Computed properties of Zr3CN2 (P63/mmc)

This crystal was derived from Zr3CN2 (P3m1; itself made from ZrN by substitution) by rearranging the C and N atoms into a pattern of space group P63/mmc.

How was it computed?
r2SCAN: meta-GGA DFT (VASP), gave the structure
PBEsol: plane-wave DFT (VASP), relaxed for itself
PET-OMat-S: machine-learned potential, relaxed for itself

Computing times, on virtual CPUs of a shared Intel Xeon server
Method | k-points | One run
r2SCAN (VASP) | 12×12×2 | not given
r2SCAN (GPAW) | 12×12×2 | 7.6 min on 8 CPUs
PBEsol (VASP) | 12×12×2 | not given
LAK (VASP) | 12×12×2 | not given
PET-OMat-S | n/a | under 1 s on 1 CPU
One run is the wall time to compute the 12-atom cell from scratch, at fixed geometry with those k-points, plus any analysis of its bands, orbitals and charges, which differs between methods.

The formation energy's elemental references include diamond-cubic C. The density of states is a broadened average over interpolated bands, and can be 20% or more from the value at the Fermi level itself.

What does the calculation predict?
Property | r2SCAN | PBEsol | PET-OMat-S
Formation energy (eV/atom) | −1.589 | −1.531 | −1.433
Volume per atom (Å³) | 12.41 | 12.13 | 12.47
Bulk modulus (GPa) | n/a | n/a | 225
Density of states within 0.4 eV of E_F (states/eV per atom) | 0.25 | 0.26 | n/a

It has no band gap in r2SCAN, and the states at the Fermi level are mainly Zr d.

What is known of its stability?
At 0 K, PET-OMat-S finds no imaginary vibration in a supercell of 48 atoms.

Where are the atoms?
The crystal is hexagonal (P63/mmc). Its primitive cell in extended XYZ format, in Å:
12
Lattice="1.6095 2.7877 0 -3.2189 0 0 0 0 16.6013" pbc="T T T"
C 0 0 5.496
C 0 0 13.797
N 0 0 8.299
N 0 0 16.599
N 0 0 2.694
N 0 0 10.994
Zr -1.609 0.929 4.137
Zr 0 1.858 1.346
Zr -1.609 0.929 9.646
Zr 0 1.858 6.855
Zr -1.609 0.929 15.156
Zr 0 1.858 12.438